Relaxed structures: V2Se3

In V2Se3, every V atom was replaced by Fe, Co or Ni. Each began in the structure of V2Se3, and the atoms and the lattice relaxed within its symmetry.

Ni2Se3 (R-3), held on the lattice of V2Se3, relaxed in PBEsol (VASP):
{"group": "R-3", "cell": {"a": 5.87, "c": 17.814}, "sites": [["Ni", "3a", 0, 0, 0], ["Ni", "3b", 0, 0, 0.5], ["Ni", "6c", 0, 0, 0.1736], ["Se", "18f", 0.0077, 0.3221, 0.0907]]}
